Relaxed structures: Ba3Pd2Ga2

Films of Ba3Pd2Ga2 with (100) faces were cut to different thicknesses. Each has the bulk's composition, and bare surfaces. Indices refer to the conventional cell of the ordered crystal (Immm). The in-plane lattice was held at the bulk's, and all atoms relaxed.

The (100) surface of Ba3Pd2Ga2 (Immm), 4.3 Å film, relaxed in r2SCAN:
14
Lattice="19.0038 0 0 0 5.0002 0 0 0 15.1731" pbc="T T F"
Ga 1.257 2.5 5.958
Ga 17.747 2.5 5.958
Ba 3.767 0 6.117
Ba 15.236 0 6.117
Ba 9.502 2.5 6.916
Pd 6.831 0 7.273
Pd 12.172 0 7.273
Pd 2.671 2.5 7.9
Pd 16.333 2.5 7.9
Ba 0 0 8.257
Ba 5.734 2.5 9.056
Ba 13.269 2.5 9.056
Ga 8.245 0 9.215
Ga 10.759 0 9.215

The (100) surface of Ba3Pd2Ga2 (Immm), 4.3 Å film, relaxed in PBEsol:
14
Lattice="19.0151 0 0 0 4.8758 0 0 0 15.1731" pbc="T T F"
Ga 1.27 2.438 5.892
Ga 17.745 2.438 5.892
Ba 3.79 0 6.148
Ba 15.225 0 6.148
Ba 9.508 2.438 7.029
Pd 6.826 0 7.338
Pd 12.189 0 7.338
Pd 2.682 2.438 7.835
Pd 16.333 2.438 7.835
Ba 0 0 8.144
Ba 5.717 2.438 9.026
Ba 13.298 2.438 9.026
Ga 8.237 0 9.281
Ga 10.778 0 9.281

The (100) surface of Ba3Pd2Ga2 (Immm), 6.5 Å film, relaxed in r2SCAN:
21
Lattice="19.0038 0 0 0 5.0002 0 0 0 17.3462" pbc="T T F"
Ba 3.592 0 6.346
Ba 15.412 0 6.346
Ba 9.502 2.5 6.367
Pd 6.934 0 6.658
Pd 12.07 0 6.658
Ga 1.257 2.5 6.674
Ga 17.747 2.5 6.674
Ba 0 0 8.673
Ga 8.273 0 8.673
Ga 10.731 0 8.673
Pd 2.744 2.5 8.673
Ba 6.022 2.5 8.673
Ba 12.982 2.5 8.673
Pd 16.259 2.5 8.673
Pd 6.934 0 10.688
Pd 12.07 0 10.688
Ga 1.257 2.5 10.673
Ga 17.747 2.5 10.673
Ba 3.592 0 11.001
Ba 15.412 0 11.001
Ba 9.502 2.5 10.979

The (100) surface of Ba3Pd2Ga2 (Immm), 6.5 Å film, relaxed in PBEsol:
21
Lattice="19.0151 0 0 0 4.8758 0 0 0 17.3462" pbc="T T F"
Ba 3.63 0 6.443
Ba 15.385 0 6.443
Ba 9.508 2.438 6.419
Pd 6.909 0 6.69
Pd 12.106 0 6.69
Ga 1.272 2.438 6.689
Ga 17.743 2.438 6.689
Ba 0 0 8.673
Ga 8.286 0 8.673
Ga 10.729 0 8.673
Pd 2.777 2.438 8.673
Ba 6.056 2.438 8.673
Ba 12.959 2.438 8.673
Pd 16.238 2.438 8.673
Pd 6.909 0 10.656
Pd 12.106 0 10.656
Ga 1.272 2.438 10.657
Ga 17.743 2.438 10.657
Ba 3.63 0 10.903
Ba 15.385 0 10.903
Ba 9.508 2.438 10.928

The (100) surface of Ba3Pd2Ga2 (Immm), 10.9 Å film, relaxed in r2SCAN:
35
Lattice="19.0038 0 0 0 5.0002 0 0 0 21.6925" pbc="T T F"
Ba 3.484 0 6.196
Ba 15.52 0 6.196
Ba 9.502 2.5 6.277
Pd 6.889 0 6.576
Pd 12.115 0 6.576
Ga 1.229 2.5 6.604
Ga 17.775 2.5 6.604
Ba 6.003 2.5 8.472
Ba 13.001 2.5 8.472
Ga 8.249 0 8.593
Ga 10.754 0 8.593
Ba 0 0 8.693
Pd 2.649 2.5 8.656
Pd 16.354 2.5 8.656
Ba 3.658 0 10.846
Pd 7.065 0 10.846
Pd 11.939 0 10.846
Ba 15.346 0 10.846
Ga 1.331 2.5 10.846
Ba 9.502 2.5 10.846
Ga 17.673 2.5 10.846
Ba 0 0 13
Pd 2.649 2.5 13.036
Pd 16.354 2.5 13.036
Ga 8.249 0 13.1
Ga 10.754 0 13.1
Ba 6.003 2.5 13.221
Ba 13.001 2.5 13.221
Pd 6.889 0 15.117
Pd 12.115 0 15.117
Ga 1.229 2.5 15.088
Ga 17.775 2.5 15.088
Ba 9.502 2.5 15.415
Ba 3.484 0 15.497
Ba 15.52 0 15.497

The (100) surface of Ba3Pd2Ga2 (Immm), 10.9 Å film, relaxed in PBEsol:
35
Lattice="19.0151 0 0 0 4.8758 0 0 0 21.6925" pbc="T T F"
Ba 3.594 0 6.385
Ba 15.421 0 6.385
Ba 9.508 2.438 6.374
Pd 6.886 0 6.676
Pd 12.129 0 6.676
Ga 1.256 2.438 6.663
Ga 17.76 2.438 6.663
Ba 6.034 2.438 8.579
Ba 12.981 2.438 8.579
Ba 0 0 8.741
Ga 8.262 0 8.667
Ga 10.753 0 8.667
Pd 2.692 2.438 8.677
Pd 16.323 2.438 8.677
Ba 3.611 0 10.846
Pd 6.983 0 10.846
Pd 12.032 0 10.846
Ba 15.404 0 10.846
Ga 1.325 2.438 10.846
Ba 9.508 2.438 10.846
Ga 17.69 2.438 10.846
Ba 0 0 12.951
Ga 8.262 0 13.026
Ga 10.753 0 13.026
Pd 2.692 2.438 13.016
Pd 16.323 2.438 13.016
Ba 6.034 2.438 13.113
Ba 12.981 2.438 13.113
Pd 6.886 0 15.017
Pd 12.129 0 15.017
Ga 1.256 2.438 15.03
Ga 17.76 2.438 15.03
Ba 3.594 0 15.307
Ba 15.421 0 15.307
Ba 9.508 2.438 15.318
